Trigonal Zn8Se5Te3 from first principles

Zn8Se5Te3 was built from Cd8Se5Te3 (P3m1; itself made from CdSe by substitution) by replacing Cd by Zn.

Our DFT code relaxed the cell in r2SCAN, with our DFT code's soft PAW datasets, plane waves to 500 eV, Gaussian smearing of 0.02 eV. That geometry also served for the hybrid HSE06 (VASP).

Computing times, on virtual CPUs of a shared AMD EPYC server
Method | k-points | One run
r2SCAN (our DFT code) | 7×7×1 | 1.9 min on 1 CPU
r2SCAN+D3(BJ) (VASP) | 7×7×1 | not given
HISS (our DFT code) | 4×4×1 | 2.2 min on 2 CPUs
HSE06 (VASP) | 4×4×1 | not given
One run is the wall time to compute the 16-atom cell from scratch, at fixed geometry with those k-points, plus any analysis of its bands, orbitals and charges, which differs between methods.

Spin-orbit coupling is left out of the properties listed below, though the crystal holds Te. For the thermal conductivity, force constants were fitted to randomly displaced supercells, with k-meshes of their own, for the phonons' Boltzmann equation with three-phonon, four-phonon and isotope scattering. The crystal is perfect, ordered and at its 0 K volume, and conduction and scattering by electrons are left out. With r2SCAN or PBEsol, half of about 90 measured crystals came within a fifth and nine in ten within a factor of 2, not counting the softest and most anharmonic, for which no value is given. A random alloy can conduct several times less than an ordered one, and tens of times less if its masses differ widely. A learned potential lacks long-range dipole forces, and is typically 10 to 25% from DFT.

Method | Band gap (eV) | Formation energy (eV/atom) | Volume per atom (Å³) | Mean lattice thermal conductivity at 300 K (W/(m K))
r2SCAN | 0.98 | −0.708 | 24.90 | 9.37
HSE06 | 1.45 | n/a | n/a | n/a

In r2SCAN the gap is direct; the valence edge is mainly Te p; the conduction edge is mainly Zn s and Se s. LDA in the program VASP disagrees on the band gap, giving 0.27 eV. All-electron WC in the program Elk disagrees on the band gap, giving 0.33 eV.

At 0 K, r2SCAN finds no imaginary vibration at the zone centre.

The crystal is trigonal (P3m1). Its primitive cell in POSCAR format:
Zn8Se5Te3
1.0
4.1228 0 0
-2.0614 3.5704 0
0 0 27.0701
Se Zn Te
5 8 3
Direct
0.6667 0.3333 0.0884
0 0 0.4765
0 0 0.7151
0.6667 0.3333 0.5958
0 0 0.9691
0 0 0.1167
0.6667 0.3333 0.2516
0 0 0.386
0.6667 0.3333 0.5048
0 0 0.6241
0.6667 0.3333 0.7434
0 0 0.8785
0.6667 0.3333 0.9973
0 0 0.2144
0.6667 0.3333 0.3487
0.6667 0.3333 0.8412